Relaxed structures: InGa5P6

Films of InGa5P6 with (010) faces were cut to different thicknesses. Each has the bulk's composition, and bare surfaces. Indices refer to the conventional cell of the ordered crystal (Cm). On the cubic axes of the simpler crystal in which In and Ga aren't told apart, (010) is of the type {110}. The in-plane lattice was held at the bulk's, and all atoms relaxed.

The (010) surface of InGa5P6 (Cm), 5.8 Å film, relaxed in PBEsol:
12
Lattice="6.7479 0.0001 0 -2.2475 6.3632 0 0 0 17.124" pbc="T T F"
P 0.062 2.343 6.264
P 2.242 5.574 6.45
Ga 6.582 0.132 6.951
Ga 2.07 3.294 6.951
P 3.426 2.242 8.562
In -0.926 3.042 8.562
P -0.97 5.567 8.562
Ga 1.311 6.233 8.562
Ga 6.582 0.132 10.173
Ga 2.07 3.294 10.173
P 2.242 5.574 10.674
P 0.062 2.343 10.86

The (010) surface of InGa5P6 (Cm), 11.7 Å film, relaxed in PBEsol:
24
Lattice="6.7479 0.0001 0 -2.2475 6.3632 0 0 0 22.9703" pbc="T T F"
P 0.025 2.373 6.22
P 2.204 5.602 6.479
Ga 6.516 0.203 7.017
Ga 1.981 3.336 7.032
In -1.042 3.121 8.423
Ga 1.209 6.307 8.512
P 3.342 2.297 8.607
P -1.043 5.624 8.579
P 2.325 5.522 10.48
Ga -2.18 6.308 10.547
P 0.104 2.304 10.56
Ga 2.318 3.139 10.583
Ga -1.056 3.126 12.423
P -1.02 5.485 12.411
Ga 1.194 6.32 12.388
P 3.449 2.34 12.49
P 0.08 2.442 14.391
P 2.218 5.478 14.363
Ga 2.333 3.126 14.458
In -2.166 6.302 14.547
Ga 3.105 0.154 15.938
Ga 5.392 3.385 15.954
P 3.328 2.42 16.491
P -1.099 5.554 16.751

The (010) surface of InGa5P6 (Cm), 17.5 Å film, relaxed in PBEsol:
36
Lattice="6.7479 0.0001 0 -2.2475 6.3632 0 0 0 28.8166" pbc="T T F"
P 0.001 2.396 6.222
P 2.177 5.619 6.489
Ga 6.492 0.222 7.003
Ga 1.96 3.352 7.037
In -1.062 3.135 8.432
Ga 1.188 6.322 8.527
P 3.321 2.312 8.614
P -1.065 5.64 8.555
P 2.3 5.54 10.502
Ga -2.206 6.326 10.51
P 0.081 2.319 10.571
Ga 2.294 3.155 10.586
P -1.03 5.49 12.348
Ga -1.072 3.142 12.446
Ga 1.172 6.33 12.427
P 3.437 2.35 12.489
P 0.043 2.469 14.408
Ga 2.292 3.157 14.408
P 2.172 5.509 14.408
In -2.205 6.327 14.408
P 3.437 2.35 16.327
Ga -1.072 3.142 16.37
Ga 1.172 6.33 16.39
P -1.03 5.49 16.468
P 0.081 2.319 18.246
Ga 2.294 3.155 18.231
P 2.3 5.54 18.315
Ga -2.206 6.326 18.306
P 3.321 2.312 20.202
P -1.065 5.64 20.262
Ga 1.188 6.322 20.29
In -1.062 3.135 20.384
Ga 6.492 0.222 21.814
Ga 1.96 3.352 21.779
P 2.177 5.619 22.327
P 0.001 2.396 22.595
